Relaxed structures: HfZrO4

In HfZrO4 at 2 GPa, every Zr atom was replaced by Nb or W. Each began in the structure of HfZrO4, and the atoms and the lattice relaxed at 2 GPa within its symmetry.

HfZrO4 (Pmn21), at 2 GPa, relaxed in PBE (VASP):
{"group": "Pmn2_1", "cell": {"a": 3.239, "b": 9.726, "c": 4.862}, "sites": [["Hf", "2a", 0, 0.6236, 0.5001], ["O", "2a", 0, 0.2798, 0.8073], ["O", "2a", 0, 0.4729, 0.1947], ["O", "2a", 0, 0.7758, 0.803], ["O", "2a", 0, 0.9715, 0.1948], ["Zr", "2a", 0, 0.1264, 0.5]]}

HfNbO4 (Pmn21), at 2 GPa, relaxed in PBE (VASP):
{"group": "Pmn2_1", "cell": {"a": 3.103, "b": 9.725, "c": 4.884}, "sites": [["Hf", "2a", 0, 0.626, 0.4967], ["Nb", "2a", 0, 0.1232, 0.5013], ["O", "2a", 0, 0.272, 0.7995], ["O", "2a", 0, 0.4753, 0.1869], ["O", "2a", 0, 0.7749, 0.8031], ["O", "2a", 0, 0.9779, 0.2125]]}

HfWO4 (Pmn21), at 2 GPa, relaxed in PBE (VASP):
{"group": "Pmn2_1", "cell": {"a": 3.022, "b": 9.79, "c": 4.89}, "sites": [["Hf", "2a", 0, 0.6268, 0.4946], ["O", "2a", 0, 0.2703, 0.7931], ["O", "2a", 0, 0.4744, 0.1884], ["O", "2a", 0, 0.7758, 0.8002], ["O", "2a", 0, 0.9785, 0.2229], ["W", "2a", 0, 0.1218, 0.5007]]}
